Relaxed structures: HfTi3Si3Ge

A uniaxial stress strained HfTi3Si3Ge along [001]. Positive strain is tensile. Indices refer to the conventional cell of the ordered crystal (Pm). The atoms and the rest of the lattice relaxed, so that the only stress is the imposed one.

HfTi3Si3Ge (Pm), relaxed in PBE (VASP):
{"group": "Pm", "cell": {"a": 5.105, "b": 3.709, "c": 6.691, "beta": 90.5}, "sites": [["Ge", "1b", 0.858, 0.5, 0.2003], ["Hf", "1b", 0.5694, 0.5, 0.5755], ["Si", "1a", 0.3368, 0, 0.8035], ["Si", "1a", 0.5435, 0, 0.2856], ["Si", "1b", 0.0567, 0.5, 0.7112], ["Ti", "1a", 0.0718, 0, 0.4343], ["Ti", "1a", 0.8239, 0, 0.9201], ["Ti", "1b", 0.3339, 0.5, 0.0695]]}

HfTi3Si3Ge (Pm), -1% uniaxial strain along [001], relaxed in PBE (VASP):
{"group": "Pm", "cell": {"a": 5.114, "b": 3.724, "c": 6.625, "beta": 90.52}, "sites": [["Ge", "1b", 0.8576, 0.5, 0.2001], ["Hf", "1b", 0.5691, 0.5, 0.5763], ["Si", "1a", 0.3361, 0, 0.8037], ["Si", "1a", 0.5443, 0, 0.2856], ["Si", "1b", 0.0571, 0.5, 0.711], ["Ti", "1a", 0.0717, 0, 0.4332], ["Ti", "1a", 0.8242, 0, 0.9196], ["Ti", "1b", 0.3338, 0.5, 0.0706]]}

HfTi3Si3Ge (Pm), +1% uniaxial strain along [001], relaxed in PBE (VASP):
{"group": "Pm", "cell": {"a": 5.097, "b": 3.694, "c": 6.758, "beta": 90.48}, "sites": [["Ge", "1b", 0.8584, 0.5, 0.2006], ["Hf", "1b", 0.5697, 0.5, 0.5747], ["Si", "1a", 0.3374, 0, 0.8033], ["Si", "1a", 0.5427, 0, 0.2856], ["Si", "1b", 0.0563, 0.5, 0.7114], ["Ti", "1a", 0.0719, 0, 0.4354], ["Ti", "1a", 0.8237, 0, 0.9206], ["Ti", "1b", 0.3339, 0.5, 0.0684]]}

HfTi3Si3Ge (Pm), +2% uniaxial strain along [001], relaxed in PBE (VASP):
{"group": "Pm", "cell": {"a": 5.089, "b": 3.68, "c": 6.825, "beta": 90.46}, "sites": [["Ge", "1b", 0.8588, 0.5, 0.2008], ["Hf", "1b", 0.57, 0.5, 0.5739], ["Si", "1a", 0.3381, 0, 0.8031], ["Si", "1a", 0.5419, 0, 0.2856], ["Si", "1b", 0.0559, 0.5, 0.7115], ["Ti", "1a", 0.0719, 0, 0.4365], ["Ti", "1a", 0.8235, 0, 0.9211], ["Ti", "1b", 0.3338, 0.5, 0.0674]]}

HfTi3Si3Ge (Pm), +2% uniaxial strain along [001], other dimensions held, relaxed in PBE (VASP):
{"group": "Pm", "cell": {"a": 5.105, "b": 3.709, "c": 6.825, "beta": 90.51}, "sites": [["Ge", "1b", 0.8589, 0.5, 0.2008], ["Hf", "1b", 0.5695, 0.5, 0.574], ["Si", "1a", 0.3379, 0, 0.8029], ["Si", "1a", 0.542, 0, 0.2858], ["Si", "1b", 0.056, 0.5, 0.7116], ["Ti", "1a", 0.0714, 0, 0.4366], ["Ti", "1a", 0.8239, 0, 0.921], ["Ti", "1b", 0.3344, 0.5, 0.0673]]}
